Relaxed structures from a DFT study of a vacancy on As's site in InAs (F-43m)

They can include metastable forms, forms that only their symmetry keeps from distorting, and reference structures, such as a clean host or a free molecule. Many lattices were held, and may come from another functional.

A supercell with the defect (31 As and 32 In atoms, charge +3), relaxed in r2SCAN:
63
Lattice="0 12.2627 0 -12.2627 0 0 0 0 12.2627" pbc="T T T"
In -3.112 3.061 0.002
In 0.001 6.175 0.002
In -9.199 9.147 0.002
In -6.084 12.261 0.002
As -4.596 1.531 1.531
As -1.563 4.63 1.483
As -10.729 7.663 1.532
As -4.597 7.663 1.531
As -7.63 10.697 1.483
As -7.629 4.63 1.581
As -1.563 10.696 1.581
In -3.112 -0.001 3.065
In -6.084 3.06 3.064
In -9.199 6.175 3.064
In -3.089 6.151 3.08
In -12.261 9.147 3.065
In -6.109 9.172 3.08
In -0.327 3.39 3.394
In -8.87 11.932 3.394
As -1.564 1.483 4.63
As -7.63 1.581 4.63
As -10.679 4.63 4.631
As -4.597 4.604 4.604
As -7.656 7.664 4.604
As -1.539 7.662 4.604
As -10.778 10.697 4.63
As -4.598 10.721 4.604
In -6.125 6.136 6.138
In -3.072 9.187 6.139
In 0.001 -0.001 6.179
In -9.199 3.061 6.179
In -3.089 3.078 6.155
In -0.016 6.151 6.155
In -9.183 9.171 6.155
In -6.109 12.244 6.154
As -10.729 1.531 7.664
As -4.597 1.531 7.663
As -7.656 4.604 7.663
As -1.539 4.604 7.663
As -10.729 7.663 7.663
As -4.597 7.663 7.663
As -7.656 10.721 7.663
As -1.539 10.722 7.664
In -9.198 -0.001 9.151
In -12.261 3.061 9.151
In -6.109 3.078 9.174
In -3.073 6.136 9.19
In -9.183 6.151 9.174
In -6.125 9.187 9.191
In -0.015 9.172 9.175
In -3.089 12.246 9.175
As -7.63 1.483 10.696
As -1.564 1.58 10.696
As -10.777 4.629 10.697
As -4.597 4.604 10.721
As -7.656 7.662 10.721
As -1.538 7.664 10.722
As -10.679 10.696 10.696
As -4.596 10.722 10.722
In -8.869 3.391 11.936
In -0.327 11.932 11.936
In -6.109 6.151 12.248
In -3.088 9.172 12.249

A supercell with the defect (107 As and 108 In atoms, charge +3), relaxed in r2SCAN:
215
Lattice="0 18.3941 0 -18.3941 0 0 0 0 18.3941" pbc="T T T"
In -12.193 0.014 0.012
In -3.135 3.052 0.013
In -18.38 6.201 0.012
In -15.341 15.259 0.013
As -10.679 1.534 1.532
As -4.648 1.531 1.534
As -7.663 4.608 1.532
As -1.568 4.634 1.483
As -16.86 7.715 1.532
As -10.712 7.681 1.544
As -4.614 7.68 1.519
As -13.785 10.73 1.532
As -7.664 10.729 1.532
As -1.543 10.73 1.534
As -16.862 13.745 1.534
As -10.714 13.779 1.52
As -4.617 13.777 1.548
As -13.759 16.825 1.484
As -7.664 16.85 1.534
As -13.755 4.638 1.579
As -1.572 16.821 1.585
In -3.137 0.008 3.056
In -12.193 3.053 3.052
In -6.155 3.081 3.082
In -9.188 6.138 3.069
In -15.34 6.201 3.052
In -3.109 6.173 3.075
In -12.256 9.205 3.069
In -6.139 9.203 3.071
In -0.016 9.22 3.082
In -15.312 12.238 3.082
In -9.19 12.254 3.072
In -3.074 12.253 3.073
In -18.384 15.256 3.056
In -12.22 15.284 3.075
In -6.142 15.32 3.073
In -9.174 18.377 3.082
In -0.343 3.404 3.409
In -14.989 18.051 3.409
As -7.665 1.531 4.609
As -1.572 1.48 4.638
As -13.759 1.582 4.634
As -16.812 4.634 4.634
As -10.724 4.605 4.604
As -4.6 4.599 4.601
As -13.789 7.67 4.604
As -7.663 7.665 4.603
As -1.535 7.664 4.601
As -16.863 10.729 4.609
As -10.728 10.73 4.603
As -4.603 10.726 4.605
As -13.794 13.792 4.601
As -7.668 13.79 4.605
As -1.542 13.787 4.608
As -16.913 16.821 4.638
As -10.729 16.858 4.601
As -4.607 16.851 4.609
In -9.188 3.071 6.137
In -12.258 6.136 6.135
In -6.134 6.138 6.138
In -15.322 9.206 6.137
In -9.195 9.198 6.136
In -3.074 9.198 6.139
In -12.255 12.259 6.138
In -6.135 12.259 6.138
In -0.007 12.252 6.14
In -9.196 15.32 6.14
In -3.073 15.32 6.14
In -6.142 18.386 6.14
In -18.384 0.009 6.203
In -15.341 3.053 6.201
In -3.111 3.073 6.177
In -0.009 6.173 6.175
In -15.319 15.282 6.177
In -12.22 18.384 6.175
As -16.862 1.531 7.714
As -10.714 1.545 7.68
As -4.617 1.517 7.682
As -13.789 4.605 7.67
As -7.663 4.602 7.666
As -1.535 4.599 7.666
As -16.848 7.68 7.68
As -10.729 7.664 7.664
As -4.601 7.664 7.667
As -13.791 10.73 7.667
As -7.665 10.728 7.667
As -1.539 10.726 7.669
As -16.876 13.777 7.682
As -10.729 13.792 7.667
As -4.602 13.791 7.668
As -13.794 16.858 7.666
As -7.668 16.854 7.669
As -1.543 16.851 7.673
In -12.255 3.072 9.205
In -6.139 3.073 9.204
In -0.016 3.081 9.221
In -15.321 6.138 9.205
In -9.194 6.138 9.197
In -3.072 6.138 9.199
In -12.256 9.199 9.197
In -6.133 9.199 9.199
In -0.006 9.203 9.205
In -15.321 12.255 9.204
In -9.194 12.26 9.199
In -3.072 12.259 9.2
In -12.255 15.321 9.2
In -6.135 15.321 9.2
In -0.007 15.32 9.207
In -15.312 18.377 9.221
In -9.19 18.388 9.205
In -3.074 18.387 9.208
As -13.785 1.532 10.729
As -7.664 1.533 10.73
As -1.543 1.531 10.731
As -16.861 4.608 10.729
As -10.726 4.604 10.73
As -4.601 4.602 10.729
As -13.789 7.667 10.73
As -7.664 7.665 10.729
As -1.537 7.665 10.729
As -16.861 10.729 10.73
As -10.728 10.729 10.729
As -4.601 10.727 10.731
As -13.791 13.793 10.729
As -7.665 13.792 10.731
As -1.539 13.79 10.733
As -16.862 16.85 10.73
As -10.728 16.856 10.729
As -4.603 16.854 10.734
In -15.31 3.083 12.238
In -0.016 18.377 12.24
In -9.188 3.075 12.254
In -3.071 3.071 12.254
In -12.252 6.141 12.257
In -6.131 6.138 12.26
In -0.003 6.138 12.254
In -15.319 9.205 12.254
In -9.192 9.201 12.258
In -3.07 9.198 12.261
In -12.255 12.262 12.26
In -6.133 12.259 12.26
In -0.006 12.254 12.256
In -15.322 15.323 12.254
In -9.195 15.323 12.261
In -3.074 15.32 12.262
In -12.256 18.39 12.254
In -6.139 18.388 12.256
As -16.86 1.533 13.745
As -10.712 1.521 13.778
As -4.614 1.545 13.78
As -13.79 4.603 13.79
As -7.664 4.604 13.792
As -1.538 4.605 13.79
As -16.872 7.681 13.778
As -10.725 7.668 13.791
As -4.598 7.664 13.795
As -13.789 10.73 13.792
As -7.664 10.729 13.794
As -1.537 10.73 13.794
As -16.848 13.779 13.779
As -10.729 13.795 13.795
As -4.602 13.792 13.795
As -13.789 16.855 13.79
As -7.663 16.856 13.794
As -1.535 16.858 13.794
In -15.34 0.013 15.26
In -18.38 3.053 15.259
In -12.216 3.079 15.282
In -6.139 3.072 15.321
In -9.191 6.141 15.318
In -3.069 6.136 15.324
In -15.314 6.177 15.282
In -12.252 9.202 15.318
In -6.131 9.199 15.322
In -0.003 9.205 15.321
In -15.321 12.254 15.321
In -9.194 12.262 15.321
In -3.072 12.259 15.321
In -12.257 15.324 15.324
In -6.134 15.321 15.321
In -0.009 15.284 15.286
In -9.188 18.39 15.322
In -3.109 18.384 15.285
As -13.755 1.486 16.821
As -1.569 1.582 16.824
As -16.908 4.639 16.821
As -16.812 16.825 16.825
As -7.663 1.532 16.851
As -10.724 4.603 16.856
As -4.604 4.604 16.855
As -13.79 7.669 16.856
As -7.664 7.667 16.855
As -1.538 7.67 16.855
As -16.861 10.73 16.851
As -10.726 10.73 16.855
As -4.601 10.73 16.857
As -13.789 13.789 16.855
As -7.663 13.793 16.857
As -1.535 13.793 16.86
As -10.724 16.855 16.855
As -4.6 16.858 16.86
In -14.985 3.409 18.05
In -0.343 18.051 18.055
In -9.172 3.083 18.376
In -6.139 6.138 18.387
In -12.216 6.177 18.38
In -15.31 9.221 18.376
In -9.188 9.205 18.384
In -3.071 9.206 18.388
In -0.016 12.238 18.378
In -12.255 12.254 18.387
In -6.138 12.255 18.386
In -9.188 15.323 18.388
In -3.111 15.282 18.385
In -6.155 18.377 18.378

A supercell with the defect (31 As and 32 In atoms, charge +3), relaxed in HSE06 with r2SCAN's correction to the forces for the k-mesh:
63
Lattice="0 12.2189 0 -12.2189 0 0 0 0 12.2189" pbc="T T T"
In -6.064 0 0.002
In -3.1 3.05 0.002
In -12.217 6.152 0.001
In -9.167 9.115 0.004
As -4.58 1.525 1.526
As -1.559 4.614 1.479
As -10.69 7.633 1.527
As -4.581 7.635 1.526
As -7.602 10.657 1.479
As -7.601 4.613 1.573
As -1.559 10.657 1.574
In -3.1 0 3.053
In -6.062 3.049 3.052
In -3.079 6.131 3.069
In -9.166 6.151 3.053
In -12.215 9.115 3.053
In -6.085 9.137 3.069
In -0.334 3.388 3.391
In -8.828 11.881 3.391
As -1.56 1.48 4.615
As -7.601 1.573 4.615
As -10.642 4.614 4.616
As -4.581 4.587 4.588
As -7.63 7.636 4.587
As -1.533 7.636 4.587
As -10.737 10.658 4.614
As -4.58 10.684 4.587
In -3.08 3.067 6.135
In -6.104 6.114 6.115
In -0.016 6.131 6.134
In -9.151 9.138 6.134
In -3.061 9.155 6.117
In -6.085 12.2 6.134
In -12.217 0.001 6.155
In -9.167 3.048 6.157
As -10.691 1.525 7.638
As -4.581 1.526 7.635
As -7.629 4.587 7.635
As -1.533 4.587 7.636
As -10.69 7.636 7.635
As -4.581 7.635 7.635
As -7.629 10.683 7.636
As -1.532 10.684 7.636
In -9.165 0 9.12
In -12.217 3.05 9.119
In -6.084 3.067 9.139
In -9.15 6.131 9.139
In -0.015 9.138 9.14
In -3.08 12.201 9.14
In -3.062 6.115 9.158
In -6.103 9.154 9.159
As -7.601 1.48 10.657
As -1.56 1.572 10.657
As -10.736 4.614 10.657
As -4.58 4.587 10.684
As -7.63 7.634 10.684
As -1.533 7.637 10.684
As -10.642 10.657 10.658
As -4.581 10.683 10.684
In -8.828 3.388 11.884
In -0.335 11.881 11.884
In -6.085 6.13 12.204
In -3.079 9.138 12.206

A supercell with the defect (31 As and 32 In atoms, charge +3), relaxed in PBEsol with r2SCAN's correction to the forces for the k-mesh:
63
Lattice="0 12.2452 0 -12.2452 0 0 0 0 12.2452" pbc="T T T"
In -6.074 0.001 0
In -3.109 3.058 0.001
In -12.243 6.168 0.001
In -9.185 9.133 0.001
As -4.589 1.529 1.529
As -1.563 4.625 1.478
As -10.714 7.652 1.53
As -4.591 7.652 1.528
As -7.616 10.679 1.476
As -7.612 4.628 1.582
As -1.566 10.677 1.584
In -6.073 3.057 3.06
In -3.083 6.14 3.073
In -9.185 6.168 3.058
In 0 9.132 3.063
In -6.102 9.16 3.073
In -3.111 12.243 3.062
In -0.333 3.39 3.398
In -8.852 11.907 3.397
As -1.566 1.476 4.629
As -7.616 1.581 4.626
As -10.659 4.626 4.627
As -4.59 4.599 4.599
As -1.54 7.648 4.6
As -7.645 7.653 4.598
As -10.768 10.677 4.629
As -4.593 10.703 4.6
In -3.083 3.073 6.145
In -6.116 6.128 6.128
In -0.014 6.14 6.144
In -9.171 9.16 6.144
In -3.069 9.174 6.131
In -6.102 12.227 6.145
In -9.184 3.056 6.172
In -0.001 12.244 6.174
As -10.714 1.53 7.653
As -4.592 1.529 7.652
As -7.643 4.599 7.652
As -1.538 4.599 7.652
As -10.714 7.652 7.652
As -4.592 7.652 7.653
As -7.645 10.704 7.652
As -1.539 10.704 7.656
In -9.183 0 9.136
In -12.243 3.059 9.137
In -6.099 3.075 9.161
In -9.17 6.142 9.159
In -3.068 6.129 9.177
In -6.116 9.174 9.178
In -0.013 9.16 9.163
In -3.084 12.23 9.163
As -7.614 1.48 10.676
As -1.564 1.581 10.678
As -10.763 4.628 10.677
As -4.59 4.599 10.704
As -7.645 7.65 10.705
As -1.537 7.653 10.706
As -10.659 10.678 10.677
As -4.59 10.705 10.706
In -8.848 3.395 11.912
In -0.334 11.907 11.913
In -6.099 6.142 12.229
In -3.082 9.161 12.232
